Relaxed structures: TiNbB2

One point defect at a time was put into TiNbB2: B vacancy (site 2 of 2); Nb vacancy; B interstitial. The perfect cell has 28 atoms. Its lattice was held, and the atoms relaxed.

A neutral Nb vacancy in TiNbB2 (Amm2), 28-atom cell, relaxed in r2SCAN:
27
Lattice="3.0958 4.9287 4.3233 3.0958 4.9287 -4.3233 -3.0958 6.5715 0" pbc="T T T"
Ti 3.096 8.214 -3.068
Ti 0.009 11.506 -3.129
Nb 1.542 3.326 -1.253
Nb 1.549 6.567 -1.251
Nb 1.524 9.841 -1.276
Nb 1.571 13.159 -1.276
B -0.003 1.658 -0.464
B 0.003 4.914 -0.464
B 3.099 4.937 -0.51
B 0.008 8.238 -0.457
B 3.096 8.214 -0.481
B 3.092 11.492 -0.51
B 3.088 14.762 -0.457
B 1.548 11.5 0.411
B -1.553 4.902 0.489
B 1.564 4.923 0.53
B -1.542 8.241 0.489
B 1.557 8.226 0.522
B 4.635 8.203 0.522
B 4.628 11.506 0.53
Ti -0.009 6.566 1.194
Ti 3.111 6.546 1.256
Ti 0.031 9.868 1.259
Ti 3.081 9.883 1.256
Ti 3.065 13.133 1.259
Nb 1.546 4.934 3.073
Nb 1.554 8.175 3.07

A neutral Nb vacancy in TiNbB2 (Amm2), 28-atom cell, relaxed in PBEsol:
27
Lattice="3.0838 4.8954 4.2912 3.0838 4.8954 -4.2912 -3.0838 6.5272 0" pbc="T T T"
Ti 0.007 11.428 -3.101
Ti 3.084 8.159 -3.045
Nb 1.52 9.775 -1.269
Nb 1.564 13.07 -1.269
Nb 1.536 3.3 -1.247
Nb 1.542 6.523 -1.244
B -0.003 1.648 -0.462
B 0.003 4.879 -0.462
B 3.086 4.903 -0.509
B 0.008 8.184 -0.457
B 3.084 8.159 -0.483
B 3.082 11.415 -0.509
B 3.076 14.662 -0.457
B 1.542 11.423 0.409
B -1.548 4.868 0.493
B 1.557 4.89 0.526
B 4.616 8.149 0.52
B -1.536 8.186 0.493
B 1.551 8.169 0.52
B 4.611 11.428 0.526
Ti -0.007 6.522 1.19
Ti 3.1 6.501 1.248
Ti 3.068 9.818 1.248
Ti 0.031 9.802 1.252
Ti 3.053 13.043 1.252
Nb 1.542 4.9 3.047
Nb 1.548 8.123 3.045

A neutral B interstitial in TiNbB2 (Amm2), 28-atom cell, relaxed in r2SCAN:
29
Lattice="3.0958 4.9287 4.3233 3.0958 4.9287 -4.3233 -3.0958 6.5715 0" pbc="T T T"
Ti 3.085 4.935 -3.149
Ti 3.096 8.157 -3.066
B 0 4.929 -1.633
Nb 1.522 3.318 -1.301
Nb 1.505 6.523 -1.309
Nb 1.507 9.855 -1.328
Nb 1.548 13.143 -1.34
B 0.009 1.647 -0.554
B 3.091 8.142 -0.617
B -0.009 8.21 -0.554
B 3.1 11.573 -0.617
B 3.087 4.936 -0.538
B 3.105 14.778 -0.538
B 0 4.929 -0.096
B -1.548 8.214 0.444
B 1.546 8.186 0.412
B 4.653 8.186 0.412
B 1.539 11.529 0.412
B 4.646 11.529 0.412
B -1.594 4.927 0.579
B 1.594 4.931 0.579
Ti 3.096 9.857 0.818
Ti 3.107 6.572 1.177
Ti 0.011 9.851 1.175
Ti 3.084 13.143 1.177
Ti 0 6.629 1.257
Nb 1.589 4.931 2.996
Nb 1.591 8.263 3.015
Nb 1.574 11.468 3.022

A neutral B interstitial in TiNbB2 (Amm2), 28-atom cell, relaxed in PBEsol:
29
Lattice="3.0838 4.8954 4.2912 3.0838 4.8954 -4.2912 -3.0838 6.5272 0" pbc="T T T"
B 1.491 9.789 -3.717
Ti 3.07 4.902 -3.124
Ti 3.084 8.1 -3.043
B 0 4.895 -1.622
Nb 1.516 3.297 -1.293
Nb 1.499 6.479 -1.301
Nb 1.501 9.788 -1.318
Nb 1.542 13.054 -1.332
B 0.009 1.635 -0.552
B 3.079 8.086 -0.617
B -0.009 8.155 -0.552
B 3.089 11.496 -0.617
B 3.075 4.904 -0.537
B 3.092 14.677 -0.537
B 0 4.895 -0.088
B 1.54 8.129 0.414
B 4.634 8.129 0.414
B -1.542 8.159 0.444
B 1.534 11.453 0.414
B 4.628 11.453 0.414
B 1.593 4.897 0.575
Ti 3.084 9.791 0.807
Ti 3.096 6.53 1.171
Ti 0 6.587 1.248
Ti 0.014 9.784 1.167
Ti 3.072 13.052 1.171
Nb 1.582 4.898 2.973
Nb 1.585 8.207 2.99
Nb 1.568 11.389 2.998
